Computed properties of NbMnCoPt (Pmmm)

NbMnCoPt was derived from VMnCoNi (Pmmm) by replacing Ni by Pt, then replacing V by Nb.

Method
Structure relaxed by PBEsol in the program VASP. Relaxed separately: the machine-learned potential PET-OMat-S.

Computing times, on virtual CPUs of a shared AMD EPYC server
Method | k-points | One run
PBEsol (VASP) | 11×10×11 | not given
r2SCAN (our DFT code) | 11×10×11 | 62 s on 1 CPU
RPA@PBEsol (VASP) | n/a | not given
PET-OMat-S | n/a | under 1 s on 1 CPU
PBEsol+DMFT (w2dynamics) | 14×12×12 | not given
One run is the wall time to compute the 4-atom cell from scratch, at fixed geometry with those k-points, plus any analysis of its bands, orbitals and charges, which differs between methods. The RPA's time for a cell covers about twenty starts of its program, on the primitive cell and several k-meshes, which count as one run. DMFT's k-points and times are for primitive cells, which can have fewer atoms, and one run covers its bands and all the iterations of its loop.

The formation energy's elemental references include antiferromagnetic fcc Mn. The anisotropy is the energy with the spins across an axis, as a mean over such directions, less that with them along it. Here that axis is the orthorhombic axis of 3.81 Å. It is the spin-orbit part alone, with no dipolar or shape energy, for a perfectly ordered crystal at 0 K, from the magnetic force theorem on a finer k-mesh than the one listed (in the first method, 18×17×17). In tests on 17 metals, PBEsol gave the measured sign for 16, but came within a factor of two for only 10. Bulk NbMnCoPt was computed with parallel spins. At its relaxed geometry under PBEsol, the lower of two antiparallel starts ends about 75 meV per magnetic atom higher, and no other order was tried.

Structure
The crystal is orthorhombic (Pmmm). Its primitive cell in extended XYZ format, in Å:
4
Lattice="3.6251 0 0 0 3.8128 0 0 0 3.8166" pbc="T T T"
Nb 0 0 0
Mn 1.813 0 1.908
Co 1.813 1.906 0
Pt 0 1.906 1.908

Properties
Formation energy (eV/atom): PBEsol gives −0.351, PET-OMat-S gives −0.321
Spin moment per atom (μB): PBEsol gives 0.41
Volume per atom (Å³): PBEsol gives 13.19, PET-OMat-S gives 13.87
Magnetocrystalline anisotropy (positive for an easy axis), in meV/atom: PBEsol gives −0.114

It has no band gap in PBEsol, and the states at the Fermi level are mainly Mn d and Co d. In our DFT code, PBEsol gives a magnetocrystalline anisotropy (positive for an easy axis) of −0.091 meV/atom. r2SCAN in our DFT code disagrees on the spin moment per atom, giving 0.72 μB. GAM in the program VASP disagrees on the spin moment per atom, giving 0.71 μB. The hybrid HSE06 in our DFT code has no result, as its electronic state failed the program's own checks. Dynamical mean-field theory (PBEsol+DMFT in w2dynamics; U = 7.3 eV and J = 0.88 eV on Co d; U = 6 eV and J = 0.76 eV on Mn d; U = 3 eV and J = 0.48 eV on Nb d) describes the paramagnet at 600 K. Such results depend on U and J. The paramagnet is a metal whose quasiparticles are damped, so its mass enhancement is rough. It has a mass enhancement of 3.1 and unscreened d moments of up to 1.7 μB.

Stability
At 0 K, PBEsol finds no imaginary vibration at the zone centre. The RPA's numerical error is about 5 meV per atom in a crystal with a clear gap and 15 in one without (40 in a magnetic metal), or at times three times that, so it doesn't resolve smaller differences. Its formation energies count from magnetic elements whose own energies can be 0.1 to 0.2 eV per atom off. In RPA@PBEsol (VASP), at the PBEsol geometry and so with some strain energy, this crystal's formation energy from the elements is −0.318 eV/atom.